Crystal record: InFe3Ir4O14 (R-3m)

This crystal was modelled from In2Ir2O7 (Fd-3m) by replacing 75% of the In by Fe in an ordered pattern.

PBEsol: plane-wave DFT (our DFT code), gave the structure
PET-OMat-S: machine-learned potential, relaxed for itself

Computing times, on virtual CPUs of a shared AMD EPYC server
Method | k-points | One run
PBEsol (our DFT code) | 6×6×6 | 2.2 min on 1 CPU
r2SCAN (our DFT code) | 6×6×6 | 77 s on 2 CPUs
HSE06 (VASP) | 3×3×3 | not given
PET-OMat-S | n/a | under 1 s on 1 CPU
PBEsol+DMFT (w2dynamics) | 6×6×6 | not given
One run is the wall time to compute the 22-atom cell from scratch, at fixed geometry with those k-points, plus any analysis of its bands, orbitals and charges, which differs between methods. DMFT's k-points and times are for primitive cells, which can have fewer atoms, and one run covers its bands and all the iterations of its loop.

A machine-learned potential finds that this structure, once disturbed, distorts and gains at least 10 meV per atom. PBEsol often misses the gap of magnetic compounds like this one. The density of states is a broadened average over interpolated bands, and can be 20% or more from the value at the Fermi level itself. Bulk InFe3Ir4O14 was computed with parallel spins. At its relaxed geometry under PBEsol, one antiparallel start ends about 30 meV per magnetic atom lower, so the moment, gap and stability given are not the ground state's.

{"space_group": "R-3m (No. 166, hexagonal axes)", "abc_angstrom": [6.888, 6.888, 16.977], "angles": [90, 90, 120], "sites": [["O", "6c", 0, 0, 0.1366], ["O", "18h", 0.3756, 0.1878, 0.0353], ["O", "18h", 0.0471, 0.5236, 0.1134], ["Fe", "9d", 0, 0.5, 0.5], ["In", "3a", 0, 0, 0], ["Ir", "9e", 0, 0.5, 0], ["Ir", "3b", 0, 0, 0.5]]}

At 0 K, PBEsol finds it unstable in this magnetic order.

Property | Method and value
Formation energy (eV/atom) | PBEsol gives −0.940
Spin moment per atom (μB) | PBEsol gives 0.48
Volume per atom (Å³) | PBEsol gives 10.57, PET-OMat-S gives 11.05
Bulk modulus (GPa) | PBEsol gives 190, PET-OMat-S gives 60
Density of states within 0.4 eV of E_F (states/eV per atom) | PBEsol gives 0.74

It has no band gap in PBEsol, and the states at the Fermi level are mainly Fe d, Ir d and O p. The hybrid HSE06 in our DFT code has no result, as its electronic state failed the program's own checks. Dynamical mean-field theory (PBEsol+DMFT in w2dynamics; U = 7.2 eV and J = 0.82 eV on Fe d; a static U of 8 eV on O p) describes the paramagnet at 600 K. Such results depend on U and J, and some true Mott insulators stay metals. The paramagnet is a metal whose carriers scatter off the localised d electrons of Fe, so no mass enhancement is given. It has unscreened d moments of up to 4.7 μB.